Crystal record: AlNb4Mo5 (P4/mmm)

This crystal was derived from TaNb4Mo5 (P4/mmm) by replacing Ta by Al.

We optimised the atoms and lattice with plane-wave r2SCAN in VASP, keeping the symmetry. We then ran the hybrid HSE06 (VASP) and RPA@r2SCAN (VASP) on the result. For comparison we relaxed it with PBEsol (Quantum ESPRESSO).

Computing times, on virtual CPUs of a shared Intel Xeon server
Method | k-points | One run
r2SCAN (VASP) | 9×9×2 | not given
r2SCAN (GPAW) | 9×9×2 | 2.1 min on 8 CPUs
PBEsol (Quantum ESPRESSO) | 9×9×2 | not given
r2SCAN+rVV10 (VASP) | 9×9×2 | not given
HSE06 (VASP) | 10×10×2 | not given
RPA@r2SCAN (VASP) | n/a | not given
One run is the wall time to compute the 10-atom cell from scratch, at fixed geometry with those k-points, plus any analysis of its bands, orbitals and charges, which differs between methods. HSE06 (VASP) takes its exact exchange from every second k-point along each axis. The RPA's time for a cell covers about twenty starts of its program, on the primitive cell and several k-meshes, which count as one run.

The RPA's numerical error is about 5 meV per atom in a crystal with a clear gap and 15 in one without, or at times three times that, so it doesn't resolve smaller differences. HSE06 tends to make a metal's bands too wide and its moments too large, so a GGA is often nearer to measurement. The density of states is a broadened average over interpolated bands, and can be 20% or more from the value at the Fermi level itself.

The crystal is tetragonal (P4/mmm). Its primitive cell in JSON:
{"lattice_angstrom": [[3.2706, 0.0, 0.0], [0.0, 3.2706, 0.0], [0.0, 0.0, 15.394]], "species": ["Nb", "Nb", "Nb", "Nb", "Mo", "Mo", "Mo", "Mo", "Mo", "Al"], "fractional": [[0.0, 0.0, 0.1898], [0.0, 0.0, 0.8102], [0.0, 0.0, 0.3964], [0.0, 0.0, 0.6036], [0.5, 0.5, 0.5], [0.5, 0.5, 0.0868], [0.5, 0.5, 0.9132], [0.5, 0.5, 0.2933], [0.5, 0.5, 0.7067], [0.0, 0.0, 0.0]]}

Property | Method and value
Formation energy (eV/atom) | r2SCAN gives −0.097, PBEsol gives −0.076, RPA@r2SCAN gives −0.086
Volume per atom (Å³) | r2SCAN gives 16.47, PBEsol gives 16.04
Density of states at E_F (states/eV per atom) | r2SCAN gives 0.75, HSE06 gives 0.47, PBEsol gives 0.93

It has no band gap in r2SCAN, and the states at the Fermi level are mainly Mo d and Nb d. It has none in HSE06 either.

At 0 K, the machine-learned potential PET-OMat-S finds it unstable, with imaginary vibration in a supercell of 40 atoms (down to 32i cm⁻¹).